TaTi3C2N2 (P3m1)

TaTi3C2N2 was derived from TaMo3C2N2 (P3m1; itself made from MoN by substitution) by replacing Mo by Ti.

PBEsol: plane-wave DFT (our DFT code), gave the structure
PET-OMAD-S: machine-learned potential, relaxed for itself

Computing times, on virtual CPUs of a shared Intel Xeon server
Method | k-points | One run
PBEsol (our DFT code) | 14×14×3 | 50 s on 1 CPU
r2SCAN (our DFT code) | 14×14×3 | 45 s on 1 CPU
MS0 (VASP) | 14×14×3 | not given
HSE06 (our DFT code) | 11×11×3 | 74 s on 4 CPUs
PET-OMAD-S | n/a | under 1 s on 1 CPU
PBEsol+DMFT (w2dynamics) | 18×18×4 | not given
One run is the wall time to compute the 8-atom cell from scratch, at fixed geometry with those k-points, plus any analysis of its bands, orbitals and charges, which differs between methods. DMFT's k-points and times are for primitive cells, which can have fewer atoms, and one run covers its bands and all the iterations of its loop.

The formation energy's elemental references include diamond-cubic C. The resistivity is only the part that phonons cause in a perfect, ordered crystal, by the Boltzmann equation with harmonic phonons and no thermal expansion. In tests, half of 74 compounds measured 1.1 to 2 times r2SCAN's value, or 1.2 to 2.1 times PBEsol's, in part from their defects. A quarter measured more, carbides often several times as much, and a few about a third less than was computed. Spin-orbit coupling is left out, and can matter with Ta: in tests with Ta, W, Re, Ir and Pt, leaving it out put the resistivity 4 to 36% low. The mean over directions is the inverse of the mean conductivity, and is near a polycrystal's value.

Formation energy (eV/atom): PBEsol gives −0.991, PET-OMAD-S gives −1.022
Volume per atom (Å³): PBEsol gives 10.37, PET-OMAD-S gives 10.30
Resistivity from phonons at 300 K (mean over directions), in μΩ cm: PBEsol gives 32.1
Bulk modulus (GPa): PBEsol gives 272, PET-OMAD-S gives 260

It has no band gap in PBEsol, and the states at the Fermi level are mainly Ti d and Ta d. It has none in HSE06 either. Dynamical mean-field theory (PBEsol+DMFT in w2dynamics; U = 4.6 eV and J = 0.57 eV on Ti d; a static U of 6 eV on N p) describes the paramagnet at 600 K. Such results depend on U and J, and some true Mott insulators stay metals. The paramagnet is a Fermi liquid. It has a mass enhancement of 1.1 and no large unscreened d moment.

At 0 K, PBEsol finds no imaginary vibration in a supercell of 400 atoms.

The crystal is trigonal (P3m1). Its primitive cell in POSCAR format:
TaTi3C2N2
1.0
3.0118 0 0
-1.5059 2.6083 0
0 0 10.5587
C N Ti Ta
2 2 3 1
Direct
0.6667 0.3333 0.1294
0.3333 0.6667 0.8758
0.3333 0.6667 0.3776
0.6667 0.3333 0.6163
0 0 0.0061
0 0 0.2517
0 0 0.4935
0 0 0.7496